Relaxed structures: RbKS3

In RbKS3, a fraction x of the K atoms was replaced by Na. Every composition used one cell of 10 atoms with 2 of these sites, and the atoms and the lattice relaxed.

RbKS3 (Cmc21), relaxed in revTPSS (VASP):
{"group": "Cmc2_1", "cell": {"a": 7.519, "b": 10.14, "c": 7.697}, "sites": [["K", "4a", 0, 0.1035, 0.3855], ["Rb", "4a", 0, 0.4289, 0.162], ["S", "4a", 0, 0.2052, 0.8435], ["S", "8b", 0.2222, 0.1637, 0.9999]]}

RbKS3 (Cmc21), relaxed in optB88-vdW (SIESTA):
{"group": "Cmc2_1", "cell": {"a": 7.479, "b": 10.054, "c": 7.495}, "sites": [["K", "4a", 0, 0.102, 0.3836], ["Rb", "4a", 0, 0.4331, 0.1664], ["S", "4a", 0, 0.2082, 0.8352], ["S", "8b", 0.2276, 0.1659, 0.0027]]}

Rb2KNaS6 (Cm), relaxed in revTPSS (VASP):
{"group": "Cm", "cell": {"a": 9.763, "b": 7.395, "c": 7.748, "beta": 90.92}, "sites": [["K", "2a", 0.4004, 0.5, 0.8712], ["Na", "2a", 0.1079, 0, 0.3457], ["Rb", "2a", 0.0562, 0.5, 0.6748], ["Rb", "2a", 0.4449, 0, 0.1816], ["S", "2a", 0.214, 0, 0.8544], ["S", "2a", 0.3028, 0.5, 0.3353], ["S", "4b", 0.1736, 0.2233, 0.0122], ["S", "4b", 0.3133, 0.2707, 0.497]]}

Rb2KNaS6 (Cm), relaxed in optB88-vdW (SIESTA):
{"group": "Cm", "cell": {"a": 9.711, "b": 7.393, "c": 7.576, "beta": 90.98}, "sites": [["K", "2a", 0.3995, 0.5, 0.8699], ["Na", "2a", 0.1075, 0, 0.3554], ["Rb", "2a", 0.0564, 0.5, 0.677], ["Rb", "2a", 0.4453, 0, 0.1826], ["S", "2a", 0.213, 0, 0.8436], ["S", "2a", 0.302, 0.5, 0.3285], ["S", "4b", 0.1735, 0.2275, 0.0121], ["S", "4b", 0.3147, 0.2663, 0.5001]]}

RbNaS3 (Cmc21), relaxed in revTPSS (VASP):
{"group": "Cmc2_1", "cell": {"a": 7.303, "b": 8.97, "c": 8.731}, "sites": [["Na", "4a", 0, 0.0947, 0.4987], ["Rb", "4a", 0, 0.4242, 0.1547], ["S", "4a", 0, 0.22, 0.8253], ["S", "8b", 0.2309, 0.1647, 0.956]]}

RbNaS3 (Cmc21), relaxed in optB88-vdW (SIESTA):
{"group": "Cmc2_1", "cell": {"a": 7.288, "b": 9.073, "c": 8.3}, "sites": [["Na", "4a", 0, 0.0859, 0.4746], ["Rb", "4a", 0, 0.433, 0.1629], ["S", "4a", 0, 0.2144, 0.8176], ["S", "8b", 0.2357, 0.1746, 0.9677]]}
